Cubic La4SbBi3 from first principles

The starting structure is that of LaBi (Fm-3m), with 1/4 of the Bi replaced by Sb in one ordered arrangement.

How was it computed?
Structure relaxed by PBE in the program Quantum ESPRESSO. Relaxed separately: the machine-learned potential PET-MAD-S 1.6.

Computing times, on virtual CPUs of a shared server
Method | k-points | One run
PBE (Quantum ESPRESSO) | 4×4×4 | 1.8 min on 4 CPUs
PET-MAD-S 1.6 | n/a | under 1 s on 1 CPU
One run is the wall time to compute the 8-atom cell from scratch, at fixed geometry with those k-points, plus any analysis of its bands, orbitals and charges, which differs between methods.

Where are the atoms?
data_La4SbBi3
_symmetry_space_group_name_H-M 'Pm-3m'
_symmetry_Int_Tables_number 221
_cell_length_a 6.622
_cell_length_b 6.622
_cell_length_c 6.622
_cell_angle_alpha 90
_cell_angle_beta 90
_cell_angle_gamma 90
loop_
_atom_site_label
_atom_site_fract_x
_atom_site_fract_y
_atom_site_fract_z
Sb1 0 0 0
La1 0 0 0.5
La2 0.5 0.5 0.5
Bi1 0 0.5 0.5

What does the calculation predict?
Formation energy (eV/atom): PBE gives −1.114, PET-MAD-S 1.6 gives −1.337
Volume per atom (Å³): PBE gives 36.30, PET-MAD-S 1.6 gives 36.41
Bulk modulus (GPa): PET-MAD-S 1.6 gives 40
Highest TO phonon at Γ (cm⁻¹): PBE gives 117, PET-MAD-S 1.6 gives 101

It has no band gap in PBE. RevPBE in the program GPAW has no result, as it didn't converge within the allowed steps. r2SCAN+D3(BJ) in the program GPAW has no result, as it didn't converge within the allowed steps.

What is known of its stability?
At 0 K, PBE finds it unstable, with imaginary vibration at the zone centre (down to 42i cm⁻¹), though local-orbital AM05 in the program SIESTA finds no imaginary vibration at the zone centre.